Relaxed structures: Hg2ZnSeTe2

Hydrostatic pressure was applied to Hg2ZnSeTe2. The atoms and the lattice relaxed at each pressure.

Hg2ZnSeTe2 (P3m1), relaxed in PBEsol (VASP):
{"group": "P3m1", "cell": {"a": 4.406, "c": 10.873}, "sites": [["Hg", "1b", "1/3", "2/3", 0.6882], ["Hg", "1c", "2/3", "1/3", 0.3302], ["Se", "1b", "1/3", "2/3", 0.9317], ["Te", "1a", 0, 0, 0.2281], ["Te", "1c", "2/3", "1/3", 0.5854], ["Zn", "1a", 0, 0, 0.9864]]}

Hg2ZnSeTe2 (P3m1), relaxed in PBEsol+D3(BJ) (GPAW):
{"group": "P3m1", "cell": {"a": 4.34, "c": 10.756}, "sites": [["Hg", "1b", "1/3", "2/3", 0.6897], ["Hg", "1c", "2/3", "1/3", 0.3306], ["Se", "1b", "1/3", "2/3", 0.9332], ["Te", "1a", 0, 0, 0.2265], ["Te", "1c", "2/3", "1/3", 0.585], ["Zn", "1a", 0, 0, 0.9851]]}

Hg2ZnSeTe2 (P3m1), relaxed in r2SCAN+D3(BJ) (GPAW):
{"group": "P3m1", "cell": {"a": 4.403, "c": 10.931}, "sites": [["Hg", "1b", "1/3", "2/3", 0.6892], ["Hg", "1c", "2/3", "1/3", 0.3305], ["Se", "1b", "1/3", "2/3", 0.932], ["Te", "1a", 0, 0, 0.2266], ["Te", "1c", "2/3", "1/3", 0.5848], ["Zn", "1a", 0, 0, 0.987]]}

Hg2ZnSeTe2 (P3m1), relaxed in vdW-DF (SIESTA):
{"group": "P3m1", "cell": {"a": 4.597, "c": 11.296}, "sites": [["Hg", "1b", "1/3", "2/3", 0.6869], ["Hg", "1c", "2/3", "1/3", 0.3297], ["Se", "1b", "1/3", "2/3", 0.9307], ["Te", "1a", 0, 0, 0.23], ["Te", "1c", "2/3", "1/3", 0.5859], ["Zn", "1a", 0, 0, 0.9868]]}

Hg2ZnSeTe2 (P3m1), at 2 GPa, relaxed in r2SCAN (VASP):
{"group": "P3m1", "cell": {"a": 4.369, "c": 10.866}, "sites": [["Hg", "1b", "1/3", "2/3", 0.69], ["Hg", "1c", "2/3", "1/3", 0.331], ["Se", "1b", "1/3", "2/3", 0.9324], ["Te", "1a", 0, 0, 0.2262], ["Te", "1c", "2/3", "1/3", 0.5849], ["Zn", "1a", 0, 0, 0.9855]]}

Hg2ZnSeTe2 (P3m1), at 2 GPa, relaxed in PBEsol (VASP):
{"group": "P3m1", "cell": {"a": 4.342, "c": 10.761}, "sites": [["Hg", "1b", "1/3", "2/3", 0.6899], ["Hg", "1c", "2/3", "1/3", 0.3306], ["Se", "1b", "1/3", "2/3", 0.933], ["Te", "1a", 0, 0, 0.2265], ["Te", "1c", "2/3", "1/3", 0.585], ["Zn", "1a", 0, 0, 0.9849]]}

Hg2ZnSeTe2 (P3m1), at 2 GPa, relaxed in r2SCAN+D3(BJ) (GPAW):
{"group": "P3m1", "cell": {"a": 4.337, "c": 10.828}, "sites": [["Hg", "1b", "1/3", "2/3", 0.6908], ["Hg", "1c", "2/3", "1/3", 0.3312], ["Se", "1b", "1/3", "2/3", 0.933], ["Te", "1a", 0, 0, 0.2251], ["Te", "1c", "2/3", "1/3", 0.5843], ["Zn", "1a", 0, 0, 0.9856]]}

Hg2ZnSeTe2 (P3m1), at 2 GPa, relaxed in vdW-DF (SIESTA):
{"group": "P3m1", "cell": {"a": 4.519, "c": 11.143}, "sites": [["Hg", "1b", "1/3", "2/3", 0.6889], ["Hg", "1c", "2/3", "1/3", 0.33], ["Se", "1b", "1/3", "2/3", 0.9324], ["Te", "1a", 0, 0, 0.2281], ["Te", "1c", "2/3", "1/3", 0.5856], ["Zn", "1a", 0, 0, 0.9849]]}

Hg2ZnSeTe2 (P3m1), at 4 GPa, relaxed in r2SCAN (VASP):
{"group": "P3m1", "cell": {"a": 4.312, "c": 10.776}, "sites": [["Hg", "1b", "1/3", "2/3", 0.6915], ["Hg", "1c", "2/3", "1/3", 0.3316], ["Se", "1b", "1/3", "2/3", 0.9334], ["Te", "1a", 0, 0, 0.2248], ["Te", "1c", "2/3", "1/3", 0.5845], ["Zn", "1a", 0, 0, 0.9843]]}

Hg2ZnSeTe2 (P3m1), at 4 GPa, relaxed in PBEsol (VASP):
{"group": "P3m1", "cell": {"a": 4.287, "c": 10.667}, "sites": [["Hg", "1b", "1/3", "2/3", 0.6915], ["Hg", "1c", "2/3", "1/3", 0.3311], ["Se", "1b", "1/3", "2/3", 0.9343], ["Te", "1a", 0, 0, 0.225], ["Te", "1c", "2/3", "1/3", 0.5848], ["Zn", "1a", 0, 0, 0.9834]]}

Hg2ZnSeTe2 (P3m1), at 4 GPa, relaxed in r2SCAN+D3(BJ) (GPAW):
{"group": "P3m1", "cell": {"a": 4.28, "c": 10.747}, "sites": [["Hg", "1b", "1/3", "2/3", 0.6924], ["Hg", "1c", "2/3", "1/3", 0.3318], ["Se", "1b", "1/3", "2/3", 0.9339], ["Te", "1a", 0, 0, 0.2236], ["Te", "1c", "2/3", "1/3", 0.5839], ["Zn", "1a", 0, 0, 0.9844]]}

Hg2ZnSeTe2 (P3m1), at 4 GPa, relaxed in vdW-DF (SIESTA):
{"group": "P3m1", "cell": {"a": 4.451, "c": 11.022}, "sites": [["Hg", "1b", "1/3", "2/3", 0.6906], ["Hg", "1c", "2/3", "1/3", 0.3306], ["Se", "1b", "1/3", "2/3", 0.9336], ["Te", "1a", 0, 0, 0.2264], ["Te", "1c", "2/3", "1/3", 0.5855], ["Zn", "1a", 0, 0, 0.9832]]}

Hg2ZnSeTe2 (P3m1), at 6 GPa, relaxed in r2SCAN (VASP):
{"group": "P3m1", "cell": {"a": 4.262, "c": 10.703}, "sites": [["Hg", "1b", "1/3", "2/3", 0.693], ["Hg", "1c", "2/3", "1/3", 0.3321], ["Se", "1b", "1/3", "2/3", 0.9342], ["Te", "1a", 0, 0, 0.2234], ["Te", "1c", "2/3", "1/3", 0.5841], ["Zn", "1a", 0, 0, 0.9832]]}

Hg2ZnSeTe2 (P3m1), at 6 GPa, relaxed in PBEsol (VASP):
{"group": "P3m1", "cell": {"a": 4.239, "c": 10.589}, "sites": [["Hg", "1b", "1/3", "2/3", 0.693], ["Hg", "1c", "2/3", "1/3", 0.3316], ["Se", "1b", "1/3", "2/3", 0.9353], ["Te", "1a", 0, 0, 0.2236], ["Te", "1c", "2/3", "1/3", 0.5845], ["Zn", "1a", 0, 0, 0.9821]]}

Hg2ZnSeTe2 (P3m1), at 6 GPa, relaxed in PBEsol+D3(BJ) (GPAW):
{"group": "P3m1", "cell": {"a": 4.184, "c": 10.517}, "sites": [["Hg", "1b", "1/3", "2/3", 0.6946], ["Hg", "1c", "2/3", "1/3", 0.3321], ["Se", "1b", "1/3", "2/3", 0.9365], ["Te", "1a", 0, 0, 0.2218], ["Te", "1c", "2/3", "1/3", 0.5839], ["Zn", "1a", 0, 0, 0.981]]}

Hg2ZnSeTe2 (P3m1), at 6 GPa, relaxed in r2SCAN+D3(BJ) (GPAW):
{"group": "P3m1", "cell": {"a": 4.23, "c": 10.683}, "sites": [["Hg", "1b", "1/3", "2/3", 0.6939], ["Hg", "1c", "2/3", "1/3", 0.3325], ["Se", "1b", "1/3", "2/3", 0.9345], ["Te", "1a", 0, 0, 0.2222], ["Te", "1c", "2/3", "1/3", 0.5834], ["Zn", "1a", 0, 0, 0.9835]]}

Hg2ZnSeTe2 (P3m1), at 6 GPa, relaxed in vdW-DF (SIESTA):
{"group": "P3m1", "cell": {"a": 4.392, "c": 10.931}, "sites": [["Hg", "1b", "1/3", "2/3", 0.6924], ["Hg", "1c", "2/3", "1/3", 0.331], ["Se", "1b", "1/3", "2/3", 0.9351], ["Te", "1a", 0, 0, 0.2247], ["Te", "1c", "2/3", "1/3", 0.5849], ["Zn", "1a", 0, 0, 0.9819]]}
